Relaxed structures: Sc2C

In Sc2C, one Sc atom in 18 was replaced by Co, Re or Pt. All runs used one cell of 27 atoms, in which the atoms and the lattice relaxed.

Sc2C (P-3m1), relaxed in vdW-DF2 (VASP):
{"group": "P-3m1", "cell": {"a": 3.367, "c": 5.667}, "sites": [["C", "1a", 0, 0, 0], ["Sc", "2d", "1/3", "2/3", 0.7797]]}

Co substituting for Sc in Sc2C (P-3m1), 1 in 18, relaxed in r2SCAN (our DFT code):
{"group": "R3m", "cell": {"a": 9.894, "c": 16.996}, "sites": [["C", "9b", 0.1103, 0.5551, 0.8913], ["C", "9b", 0.1103, 0.2206, 0.5571], ["C", "9b", 0.1109, 0.5554, 0.5536], ["Co", "3a", 0, 0, 0.926], ["Sc", "3a", 0, 0, 0.2972], ["Sc", "3a", 0, 0, 0.6293], ["Sc", "9b", 0.2205, 0.4411, 0.8199], ["Sc", "9b", 0.2212, 0.4424, 0.1534], ["Sc", "9b", 0.2213, 0.1106, 0.8158], ["Sc", "18c", 0.0106, 0.3427, 0.629]]}

Co substituting for Sc in Sc2C (P-3m1), 1 in 18, relaxed in PBEsol (our DFT code):
{"group": "R3m", "cell": {"a": 9.784, "c": 16.835}, "sites": [["C", "9b", 0.1098, 0.2197, 0.887], ["C", "9b", 0.1101, 0.555, 0.8916], ["C", "9b", 0.1105, 0.221, 0.5571], ["Co", "3a", 0, 0, 0.9262], ["Sc", "3a", 0, 0, 0.298], ["Sc", "3a", 0, 0, 0.63], ["Sc", "9b", 0.2206, 0.4411, 0.8198], ["Sc", "9b", 0.2212, 0.4424, 0.1529], ["Sc", "9b", 0.2214, 0.4428, 0.4814], ["Sc", "18c", 0.01, 0.3421, 0.6294]]}

Co substituting for Sc in Sc2C (P-3m1), 1 in 18, relaxed in vdW-DF2 (VASP):
{"group": "R3m", "cell": {"a": 10.048, "c": 16.979}, "sites": [["C", "9b", 0.1089, 0.5545, 0.5541], ["C", "9b", 0.1103, 0.2206, 0.5572], ["C", "9b", 0.1105, 0.5552, 0.8905], ["Co", "3a", 0, 0, 0.9295], ["Sc", "3a", 0, 0, 0.2975], ["Sc", "3a", 0, 0, 0.6304], ["Sc", "9b", 0.2205, 0.441, 0.8182], ["Sc", "9b", 0.2212, 0.1106, 0.8154], ["Sc", "9b", 0.2213, 0.4427, 0.152], ["Sc", "18c", 0.0093, 0.3418, 0.6301]]}

Co substituting for Sc in Sc2C (P-3m1), 1 in 18, relaxed in r2SCAN+rVV10 (our DFT code):
{"group": "R3m", "cell": {"a": 9.87, "c": 16.91}, "sites": [["C", "9b", 0.1103, 0.5551, 0.8912], ["C", "9b", 0.1103, 0.2207, 0.5571], ["C", "9b", 0.111, 0.222, 0.887], ["Co", "3a", 0, 0, 0.927], ["Sc", "3a", 0, 0, 0.2976], ["Sc", "3a", 0, 0, 0.6297], ["Sc", "9b", 0.2206, 0.4413, 0.8194], ["Sc", "9b", 0.2213, 0.4425, 0.153], ["Sc", "9b", 0.2215, 0.1108, 0.8154], ["Sc", "18c", 0.0104, 0.3426, 0.6294]]}

Co substituting for Sc in Sc2C (P-3m1), 1 in 18, relaxed in HSE06 (our DFT code):
{"group": "R3m", "cell": {"a": 9.895, "c": 17.007}, "sites": [["C", "9b", 0.1076, 0.5538, 0.5536], ["C", "9b", 0.1101, 0.2203, 0.5567], ["C", "9b", 0.1105, 0.5552, 0.8914], ["Co", "3a", 0, 0, 0.925], ["Sc", "3a", 0, 0, 0.2967], ["Sc", "3a", 0, 0, 0.6288], ["Sc", "9b", 0.2184, 0.1092, 0.8169], ["Sc", "9b", 0.2205, 0.4411, 0.8203], ["Sc", "9b", 0.2212, 0.4424, 0.1539], ["Sc", "18c", 0.0112, 0.3431, 0.6285]]}

Re substituting for Sc in Sc2C (P-3m1), 1 in 18, relaxed in r2SCAN (our DFT code):
{"group": "R3m", "cell": {"a": 9.889, "c": 16.736}, "sites": [["C", "9b", 0.1062, 0.2124, 0.8905], ["C", "9b", 0.1097, 0.2195, 0.5568], ["C", "9b", 0.1106, 0.5553, 0.889], ["Re", "3a", 0, 0, 0.9455], ["Sc", "3a", 0, 0, 0.2956], ["Sc", "3a", 0, 0, 0.6295], ["Sc", "9b", 0.2202, 0.4403, 0.4806], ["Sc", "9b", 0.2212, 0.4424, 0.816], ["Sc", "9b", 0.2218, 0.4435, 0.1504], ["Sc", "18c", 0.0067, 0.3372, 0.6299]]}

Re substituting for Sc in Sc2C (P-3m1), 1 in 18, relaxed in PBEsol (our DFT code):
{"group": "R3m", "cell": {"a": 9.786, "c": 16.559}, "sites": [["C", "9b", 0.1059, 0.2119, 0.8903], ["C", "9b", 0.1099, 0.2197, 0.557], ["C", "9b", 0.1104, 0.5552, 0.8892], ["Re", "3a", 0, 0, 0.9462], ["Sc", "3a", 0, 0, 0.2961], ["Sc", "3a", 0, 0, 0.6304], ["Sc", "9b", 0.2197, 0.4394, 0.4802], ["Sc", "9b", 0.2215, 0.443, 0.8154], ["Sc", "9b", 0.2219, 0.4437, 0.1498], ["Sc", "18c", 0.0058, 0.3366, 0.6303]]}

Re substituting for Sc in Sc2C (P-3m1), 1 in 18, relaxed in vdW-DF2 (VASP):
{"group": "R3m", "cell": {"a": 10.038, "c": 16.729}, "sites": [["C", "9b", 0.1059, 0.2118, 0.8918], ["C", "9b", 0.1097, 0.2195, 0.5569], ["C", "9b", 0.1108, 0.5554, 0.8884], ["Re", "3a", 0, 0, 0.9476], ["Sc", "3a", 0, 0, 0.2961], ["Sc", "3a", 0, 0, 0.6307], ["Sc", "9b", 0.2194, 0.4388, 0.4794], ["Sc", "9b", 0.2212, 0.4423, 0.8144], ["Sc", "9b", 0.2219, 0.4438, 0.1489], ["Sc", "18c", 0.0048, 0.3354, 0.6311]]}

Re substituting for Sc in Sc2C (P-3m1), 1 in 18, relaxed in r2SCAN+rVV10 (our DFT code):
{"group": "R3m", "cell": {"a": 9.867, "c": 16.65}, "sites": [["C", "9b", 0.1059, 0.2119, 0.8908], ["C", "9b", 0.1098, 0.2197, 0.5568], ["C", "9b", 0.1106, 0.5553, 0.8889], ["Re", "3a", 0, 0, 0.9463], ["Sc", "3a", 0, 0, 0.2959], ["Sc", "3a", 0, 0, 0.63], ["Sc", "9b", 0.2201, 0.4402, 0.4802], ["Sc", "9b", 0.2214, 0.4429, 0.8153], ["Sc", "9b", 0.2218, 0.4437, 0.1499], ["Sc", "18c", 0.0062, 0.3369, 0.6303]]}

Re substituting for Sc in Sc2C (P-3m1), 1 in 18, relaxed in HSE06 (our DFT code):
{"group": "R3m", "cell": {"a": 9.873, "c": 16.762}, "sites": [["C", "9b", 0.1082, 0.2165, 0.8895], ["C", "9b", 0.1095, 0.219, 0.5564], ["C", "9b", 0.1108, 0.5554, 0.8892], ["Re", "3a", 0, 0, 0.9461], ["Sc", "3a", 0, 0, 0.2952], ["Sc", "3a", 0, 0, 0.6286], ["Sc", "9b", 0.2209, 0.4418, 0.8169], ["Sc", "9b", 0.2215, 0.4431, 0.1512], ["Sc", "9b", 0.2219, 0.4438, 0.4817], ["Sc", "18c", 0.0089, 0.3392, 0.6292]]}

Pt substituting for Sc in Sc2C (P-3m1), 1 in 18, relaxed in r2SCAN (our DFT code):
{"group": "R3m", "cell": {"a": 9.913, "c": 16.794}, "sites": [["C", "9b", 0.1024, 0.5512, 0.552], ["C", "9b", 0.1106, 0.2213, 0.5569], ["C", "9b", 0.1106, 0.5553, 0.8889], ["Pt", "3a", 0, 0, 0.9467], ["Sc", "3a", 0, 0, 0.2959], ["Sc", "3a", 0, 0, 0.631], ["Sc", "9b", 0.2201, 0.11, 0.8167], ["Sc", "9b", 0.2218, 0.4436, 0.1527], ["Sc", "9b", 0.2222, 0.1111, 0.149], ["Sc", "18c", 0.0001, 0.3246, 0.963]]}

Pt substituting for Sc in Sc2C (P-3m1), 1 in 18, relaxed in PBEsol (our DFT code):
{"group": "R3m", "cell": {"a": 9.812, "c": 16.643}, "sites": [["C", "9b", 0.1038, 0.5519, 0.5524], ["C", "9b", 0.1104, 0.5552, 0.8893], ["C", "9b", 0.1107, 0.2215, 0.5569], ["Pt", "3a", 0, 0, 0.9449], ["Sc", "3a", 0, 0, 0.2966], ["Sc", "3a", 0, 0, 0.6313], ["Sc", "9b", 0.2218, 0.1109, 0.816], ["Sc", "9b", 0.2219, 0.4438, 0.1521], ["Sc", "9b", 0.2222, 0.4443, 0.8158], ["Sc", "18c", 0, 0.3256, 0.9633]]}

Pt substituting for Sc in Sc2C (P-3m1), 1 in 18, relaxed in r2SCAN+rVV10 (our DFT code):
{"group": "R3m", "cell": {"a": 9.888, "c": 16.709}, "sites": [["C", "9b", 0.1027, 0.5514, 0.552], ["C", "9b", 0.1106, 0.2213, 0.557], ["C", "9b", 0.1107, 0.5553, 0.8888], ["Pt", "3a", 0, 0, 0.9483], ["Sc", "3a", 0, 0, 0.2961], ["Sc", "3a", 0, 0, 0.6313], ["Sc", "9b", 0.22, 0.11, 0.8164], ["Sc", "9b", 0.2219, 0.4438, 0.1523], ["Sc", "9b", 0.222, 0.111, 0.1483], ["Sc", "18c", 0.0001, 0.3247, 0.9633]]}

Pt substituting for Sc in Sc2C (P-3m1), 1 in 18, relaxed in HSE06 (our DFT code):
{"group": "R3m", "cell": {"a": 9.904, "c": 16.791}, "sites": [["C", "9b", 0.1019, 0.551, 0.552], ["C", "9b", 0.1105, 0.221, 0.5567], ["C", "9b", 0.1107, 0.5554, 0.8889], ["Pt", "3a", 0, 0, 0.9462], ["Sc", "3a", 0, 0, 0.2957], ["Sc", "3a", 0, 0, 0.6307], ["Sc", "9b", 0.2194, 0.1097, 0.8169], ["Sc", "9b", 0.2216, 0.4432, 0.1531], ["Sc", "9b", 0.222, 0.4439, 0.8161], ["Sc", "18c", 0.0001, 0.3241, 0.9627]]}
